Relaxed structures: BiSbSTe2

In BiSbSTe2, a fraction x of the Sb atoms was replaced by In. Every composition used one cell of 10 atoms with 2 of these sites, and the atoms and the lattice relaxed.

BiSbSTe2 (Cm), relaxed in PBE+D3(BJ) (our DFT code):
{"group": "Cm", "cell": {"a": 7.268, "b": 4.194, "c": 10.028, "beta": 103.96}, "sites": [["Bi", "2a", 0.1094, 0.5, 0.8285], ["S", "2a", 0.0018, 0, 0.0058], ["Sb", "2a", 0.3913, 0, 0.1732], ["Te", "2a", 0.2139, 0, 0.6413], ["Te", "2a", 0.2836, 0.5, 0.3513]]}

BiSbSTe2 (Cm), relaxed in r2SCAN+rVV10 (our DFT code):
{"group": "Cm", "cell": {"a": 7.288, "b": 4.206, "c": 10.359, "beta": 103.56}, "sites": [["Bi", "2a", 0.1105, 0.5, 0.8323], ["S", "2a", 0.0016, 0, 0.005], ["Sb", "2a", 0.3902, 0, 0.1693], ["Te", "2a", 0.2176, 0, 0.6534], ["Te", "2a", 0.2801, 0.5, 0.3399]]}

BiSbSTe2 (Cm), relaxed in LDA (CP2K):
{"group": "Cm", "cell": {"a": 7.242, "b": 4.179, "c": 9.99, "beta": 103.97}, "sites": [["Bi", "2a", 0.1095, 0.5, 0.8289], ["S", "2a", 0.0018, 0, 0.0056], ["Sb", "2a", 0.3909, 0, 0.172], ["Te", "2a", 0.2146, 0, 0.6436], ["Te", "2a", 0.2832, 0.5, 0.3498]]}

Bi2InSbS2Te4 (Pm), relaxed in r2SCAN+rVV10 (our DFT code):
{"group": "Pm", "cell": {"a": 7.343, "b": 4.175, "c": 10.325, "beta": 103.93}, "sites": [["Bi", "1a", 0.6153, 0, 0.8368], ["Bi", "1b", 0.1033, 0.5, 0.8271], ["In", "1b", 0.8833, 0.5, 0.1641], ["S", "1a", 0.9741, 0, 0.0125], ["S", "1b", 0.5315, 0.5, 0.0077], ["Sb", "1a", 0.4038, 0, 0.1781], ["Te", "1a", 0.2128, 0, 0.6538], ["Te", "1a", 0.7804, 0, 0.334], ["Te", "1b", 0.2752, 0.5, 0.3342], ["Te", "1b", 0.7204, 0.5, 0.6516]]}

Bi2InSbS2Te4 (Pm), relaxed in LDA (CP2K):
{"group": "Pm", "cell": {"a": 7.25, "b": 4.153, "c": 9.919, "beta": 103.98}, "sites": [["Bi", "1a", 0.6133, 0, 0.8307], ["Bi", "1b", 0.1048, 0.5, 0.8258], ["In", "1b", 0.8852, 0.5, 0.1689], ["S", "1a", 0.9804, 0, 0.0142], ["S", "1b", 0.5252, 0.5, 0.0085], ["Sb", "1a", 0.4011, 0, 0.1794], ["Te", "1a", 0.2125, 0, 0.6435], ["Te", "1a", 0.7839, 0, 0.3435], ["Te", "1b", 0.2768, 0.5, 0.3458], ["Te", "1b", 0.7168, 0.5, 0.6397]]}

BiInSTe2 (Cm), relaxed in PBE+D3(BJ) (our DFT code):
{"group": "Cm", "cell": {"a": 7.189, "b": 4.21, "c": 9.949, "beta": 104.81}, "sites": [["Bi", "2a", 0.3911, 0, 0.1726], ["In", "2a", 0.1129, 0.5, 0.8202], ["S", "2a", 0.4858, 0.5, 0.9866], ["Te", "2a", 0.2206, 0, 0.6596], ["Te", "2a", 0.2897, 0.5, 0.361]]}
